Relaxed structures: Hf3ZrO8

In Hf3ZrO8, one Hf atom in 6 (site 1 of 2) was replaced by Sc, Y or Nb. All runs used one cell of 24 atoms, in which the atoms and the lattice relaxed.

Sc substituting for Hf (site 1 of 2) in Hf3ZrO8 (Amm2), 1 in 6, spin-polarized, relaxed in r2SCAN:
24
Lattice="0 7.2002 -0.0037 7.2052 0 0 -3.6026 -3.5973 -5.1592" pbc="T T T"
Hf 0.003 0.031 -5.158
O -1.803 0.004 -4.16
O 1.809 0.004 -4.16
O -1.817 3.633 -4.13
O 1.823 3.633 -4.13
O 3.606 -1.753 -3.655
O 0.003 1.77 -3.648
O 3.606 1.785 -3.551
O 0.003 -1.73 -3.503
Zr -1.767 1.791 -2.58
Zr 1.772 1.791 -2.58
Hf 1.845 5.387 -2.59
Hf 5.366 5.387 -2.59
O 1.759 -0.015 -1.58
O 5.452 -0.015 -1.58
O 1.767 3.603 -1.559
O 5.444 3.603 -1.559
O 0.003 1.8 -1.055
O 3.606 5.367 -1.103
O 3.606 1.813 -0.958
O 0.003 5.397 -0.949
Hf 0.003 0.025 -0.002
Hf 0.003 3.572 -0.007
Sc 3.606 7.15 -0.014

Sc substituting for Hf (site 1 of 2) in Hf3ZrO8 (Amm2), 1 in 6, spin-polarized, relaxed in PBE:
24
Lattice="0 7.2441 -0.0127 7.2449 0 0 -3.6225 -3.6128 -5.2265" pbc="T T T"
Hf 0.003 0.012 -5.229
O -1.814 0.009 -4.232
O 1.819 0.009 -4.232
O -1.824 3.655 -4.209
O 1.83 3.655 -4.209
O 3.625 -1.762 -3.635
O 0.003 -1.739 -3.596
O 0.003 1.773 -3.631
O 3.625 1.799 -3.635
Zr -1.804 1.803 -2.615
Zr 1.81 1.803 -2.615
Hf -1.815 5.424 -2.631
Hf 1.82 5.424 -2.631
O 1.76 -0.008 -1.619
O 5.49 -0.008 -1.619
O 1.782 3.625 -1.605
O 5.468 3.625 -1.605
O 3.625 5.413 -1.052
O 0.003 1.814 -1.01
O 3.625 1.824 -1.022
O 0.003 5.426 -1.004
Hf 0.003 0.002 -0.003
Hf 0.003 3.618 -0.007
Sc 3.625 7.237 -0.013

Y substituting for Hf (site 1 of 2) in Hf3ZrO8 (Amm2), 1 in 6, spin-polarized, relaxed in r2SCAN:
24
Lattice="0 7.4091 0.032 7.1432 0 0 -3.5716 -3.7271 -5.2337" pbc="T T T"
Y 0.003 -3.682 -5.21
Hf 3.574 -0.061 -5.194
O -1.676 -0.304 -4.277
O 1.682 -0.304 -4.277
O -1.977 3.538 -4.076
O 1.983 3.538 -4.076
O 3.574 -1.83 -3.779
O 0.003 1.771 -3.717
O 3.574 1.396 -3.554
O 0.003 -2.139 -3.365
Hf 1.846 -1.745 -2.64
Hf 5.303 -1.745 -2.64
Zr -1.747 2.026 -2.56
Zr 1.753 2.026 -2.56
O 1.694 0.048 -1.622
O 5.455 0.048 -1.622
O 1.673 3.822 -1.54
O 5.476 3.822 -1.54
O 3.574 5.555 -1.192
O 0.003 1.933 -1.137
O 3.574 2.034 -1.127
O 0.003 5.612 -0.6
Hf 0.003 0.17 -0.088
Hf 3.574 3.834 -0.092

Y substituting for Hf (site 1 of 2) in Hf3ZrO8 (Amm2), 1 in 6, spin-polarized, relaxed in PBE:
24
Lattice="0 7.3014 -0.0236 7.3 0 0 -3.65 -3.6335 -5.2489" pbc="T T T"
Hf 0.003 0.025 -5.234
O -1.771 0.012 -4.261
O 1.777 0.012 -4.261
O -1.986 3.685 -4.135
O 1.992 3.685 -4.135
O 3.653 -1.607 -3.659
O 3.653 1.644 -3.661
O 0.003 1.863 -3.659
O 0.003 -1.83 -3.615
Hf 1.848 5.457 -2.652
Hf 5.458 5.457 -2.652
Zr 1.837 1.835 -2.632
Zr 5.469 1.835 -2.632
O 1.848 -0.004 -1.623
O 5.458 -0.004 -1.623
O 1.63 3.658 -1.612
O 5.676 3.658 -1.612
O 3.653 5.311 -1.168
O 3.653 1.986 -1.133
O 0.003 1.777 -1.017
O 0.003 5.529 -1.005
Hf 0.003 0.011 -0.028
Y 3.653 0.002 0
Hf 0.003 3.651 -0.012

Nb substituting for Hf (site 1 of 2) in Hf3ZrO8 (Amm2), 1 in 6, spin-polarized, relaxed in r2SCAN:
24
Lattice="0 7.1657 -0.0026 7.1671 0 0 -3.5835 -3.581 -5.1791" pbc="T T T"
Nb 0.003 -3.579 -5.178
Hf -3.581 0.007 -5.179
Hf 0.003 0.005 -5.167
O -1.73 3.596 -4.173
O 1.736 3.596 -4.173
O -1.837 -0.014 -4.146
O 1.843 -0.014 -4.146
O 3.586 -1.884 -3.612
O 0.003 -1.695 -3.618
O 0.003 1.691 -3.634
O 3.586 1.879 -3.631
Hf -1.783 -1.785 -2.595
Hf 1.789 -1.785 -2.595
Zr -1.784 1.787 -2.586
Zr 1.79 1.787 -2.586
O 1.694 -0.006 -1.554
O 5.479 -0.006 -1.554
O 1.886 3.592 -1.56
O 5.287 3.592 -1.56
O 3.586 1.734 -1.009
O 0.003 1.841 -1.032
O 0.003 5.326 -1.039
O 3.586 5.436 -1.012
Hf 0.003 0.002 -0.015

Nb substituting for Hf (site 1 of 2) in Hf3ZrO8 (Amm2), 1 in 6, spin-polarized, relaxed in PBE:
24
Lattice="0 7.2135 0.0006 7.2154 0 0 -3.6077 -3.6072 -5.2401" pbc="T T T"
Nb 0.003 -3.606 -5.239
Hf 0.003 -0.001 -5.223
O -1.847 -0.013 -4.21
O 1.852 -0.013 -4.21
O -1.74 3.617 -4.238
O 1.746 3.617 -4.238
O 0.003 1.702 -3.653
O 3.611 1.891 -3.65
O 3.611 -1.894 -3.639
O 0.003 -1.705 -3.646
Hf -1.795 -1.797 -2.625
Hf 1.801 -1.797 -2.625
Zr -1.795 1.798 -2.615
Zr 1.801 1.798 -2.615
O 1.707 -0.005 -1.59
O 5.514 -0.005 -1.59
O 1.895 3.613 -1.595
O 5.326 3.613 -1.595
O 3.611 1.744 -1.002
O 0.003 1.849 -1.028
O 0.003 5.364 -1.032
O 3.611 5.472 -1.001
Hf 0.003 0 -0.017
Hf 0.003 3.608 0.001
